Crystal record: Mn5Co (Cmmm)

The starting structure is a calculated one from the Alexandria database (agm003196868).

Method
Our DFT code relaxed the cell in PBEsol, with our DFT code's soft PAW datasets, plane waves to 420 eV, Gaussian smearing of 0.1 eV. That geometry also served for LDA+SOC (VASP) and SOGGA (VASP). A copy was also relaxed with the machine-learned potential SevenNet-l3i5.

Computing times, on virtual CPUs of a shared AMD EPYC server
Method | k-points | One run
PBEsol (our DFT code) | 11×11×11 | 54 s on 2 CPUs
LDA+SOC (VASP) | 11×11×11 | not given
SOGGA (VASP) | 11×11×11 | not given
r2SCAN (VASP) | 11×11×11 | not given
SevenNet-l3i5 | n/a | under 1 s on 1 CPU
PBEsol+DMFT (w2dynamics) | 10×10×10 | not given
One run is the wall time to compute the 6-atom cell from scratch, at fixed geometry with those k-points, plus any analysis of its bands, orbitals and charges, which differs between methods. DMFT's k-points and times are for primitive cells, which can have fewer atoms, and one run covers its bands and all the iterations of its loop.

The formation energy's elemental references include antiferromagnetic fcc Mn. SOGGA is a GGA for solids, which keeps the gradient expansion to second order. The density of states is a broadened average over interpolated bands, and can be 20% or more from the value at the Fermi level itself. Bulk Mn5Co was computed with parallel spins. At its relaxed geometry under PBEsol, one antiparallel start ends about 20 meV per magnetic atom higher, and no other order was tried. A review of the runs doubts the density of states and formation energy from SOGGA (VASP), as the run may have ended in a false, metastable or unconverged electronic or spin state.

Structure
The crystal is orthorhombic (Cmmm). Its primitive cell in fractional coordinates:
a, b, c = 5.577, 5.577, 3.437 Å; α, β, γ = 90°, 90°, 143.55°
Mn 0 0 0
Mn 0.6636 0.3364 0
Mn 0.3364 0.6636 0
Mn 0.8385 0.1615 0.5
Mn 0.1615 0.8385 0.5
Co 0.5 0.5 0.5

Properties
Property | Method and value
Formation energy (eV/atom) | SevenNet-l3i5 gives −0.028
Volume per atom (Å³) | SevenNet-l3i5 gives 10.70
Bulk modulus (GPa) | SevenNet-l3i5 gives 308
Density of states at E_F (states/eV per atom) | LDA+SOC gives 1.60, SOGGA gives 1.58

The force field MEAM disagrees on the bulk modulus, giving 148 GPa. PBEsol in the program GPAW has no result, as it didn't converge within the allowed steps. r2SCAN in our DFT code has no result, as it relaxes the parent to another structure. Dynamical mean-field theory (PBEsol+DMFT in w2dynamics; U = 7.3 eV and J = 0.88 eV on Co d; U = 6 eV and J = 0.76 eV on Mn d) describes the paramagnet at 600 K. Such results depend on U and J. The paramagnet is a Fermi liquid. It has a mass enhancement of 2.0 and unscreened d moments of up to 0.8 μB.

Stability
At 0 K, PBEsol finds no imaginary vibration at the zone centre.